Crystal record: SnSi5C4Ge2 (P3m1)

The starting structure is that of SiC (F-43m), with 1/6 of the Si replaced by Sn and 1/3 of the C replaced by Ge in one ordered arrangement.

PBEsol: plane-wave DFT (GPAW), gave the structure
PET-OMAD-S: machine-learned potential, relaxed for itself

Computing times, on virtual CPUs of a shared server
Method | k-points | One run
PBEsol (GPAW) | 11×11×2 | 1.7 min on 2 CPUs
r2SCAN (VASP) | 11×11×2 | not given
PET-OMAD-S | n/a | under 1 s on 1 CPU
One run is the wall time to compute the 12-atom cell from scratch, at fixed geometry with those k-points, plus any analysis of its bands, orbitals and charges, which differs between methods.

The density of states is a broadened average over interpolated bands, and can be 20% or more from the value at the Fermi level itself. The formation energy's elemental references include diamond-cubic C.

data_SnSi5C4Ge2
_symmetry_space_group_name_H-M 'P3m1'
_symmetry_Int_Tables_number 156
_cell_length_a 3.336
_cell_length_b 3.336
_cell_length_c 17.586
_cell_angle_alpha 90
_cell_angle_beta 90
_cell_angle_gamma 120
loop_
_atom_site_label
_atom_site_fract_x
_atom_site_fract_y
_atom_site_fract_z
C1 0.6667 0.3333 0.808
C2 0.3333 0.6667 0.6701
C3 0.6667 0.3333 0.3242
C4 0.3333 0.6667 0.1844
Si1 0.6667 0.3333 0.7025
Si2 0.3333 0.6667 0.5628
Si3 0 0 0.3541
Si4 0.6667 0.3333 0.2156
Si5 0.3333 0.6667 0.0769
Ge1 0 0 0.0048
Ge2 0 0 0.4907
Sn1 0 0 0.8561

At 0 K, PET-OMAD-S finds no imaginary vibration in a supercell of 48 atoms. In PBEsol it is unstable against its elements.

Property | PBEsol | PET-OMAD-S
Formation energy (eV/atom) | 0.325 | 0.284
Bulk modulus (GPa) | n/a | 130
Density of states within 0.4 eV of E_F (states/eV per atom) | 0.19 | n/a